Computed properties of BaPd2Al3 (P6/mmm)

This crystal was modelled from BaCu2Al3 (P6/mmm) by replacing Cu by Pd.

We optimised the atoms and lattice with plane-wave r2SCAN in our DFT code, keeping the symmetry. For comparison we relaxed it with PBEsol (our DFT code).

Computing times, on virtual CPUs of a shared AMD EPYC server
Method | k-points | One run
r2SCAN (our DFT code) | 7×7×9 | 37 s on 1 CPU
PBEsol (our DFT code) | 7×7×9 | 19 s on 1 CPU
SCAN (GPAW) | 7×7×9 | not given
HSE06 (our DFT code) | 6×6×7 | 40 s on 2 CPUs
One run is the wall time to compute the 6-atom cell from scratch, at fixed geometry with those k-points, plus any analysis of its bands, orbitals and charges, which differs between methods.

The plasma energy is the unscreened one, from the bands' slopes on the Fermi surface, which was sampled on a fine grid of its own, and not on the k-mesh. It is not the plasmon's energy, which is shifted by transitions between bands. Among metals that have been measured, Drude fits to optical data mostly come within 10% of such values for simple and noble metals. They are up to about 40% lower for transition metals and their compounds, and lower still for strongly correlated ones. The mean over directions is a root mean square. The product ρλ of resistivity and mean free path follows from the Fermi surface alone, which was sampled on a fine grid of its own, and not on the k-mesh. It assumes one mean free path λ for all electrons, and gives neither ρ nor λ by itself. The smaller it is, the less resistivity a thin film's or wire's surfaces add. As a guide to real films it is rough: among metals that have been measured, fits to resistivity against thickness match it for some, and are larger for most, at times tenfold. The mean over directions is a harmonic one.

Hexagonal, P6/mmm (No. 191), with a = 5.812 Å, c = 4.118 Å
Al 3g (0, 1/2, 1/2)
Pd 2c (1/3, 2/3, 0)
Ba 1a (0, 0, 0)

Property | Method and value
Formation energy (eV/atom) | r2SCAN gives −0.620, PBEsol gives −0.614
Volume per atom (Å³) | r2SCAN gives 20.07, PBEsol gives 19.59
Drude plasma energy (mean over directions), in eV | r2SCAN gives 5.63, PBEsol gives 5.63
Resistivity times mean free path, ρλ (mean over directions), in 10⁻¹⁶ Ω m² | r2SCAN gives 10.4, PBEsol gives 10.1

It has no band gap in r2SCAN. It has none in HSE06 either. BLYP in the program Quantum ESPRESSO disagrees on the volume per atom, giving 21.65 Å³.

At 0 K, PBEsol finds an imaginary vibration in a supercell of 324 atoms, which may only come from too few k-points, though PBEsol in the program VASP finds no imaginary vibration at the zone centre.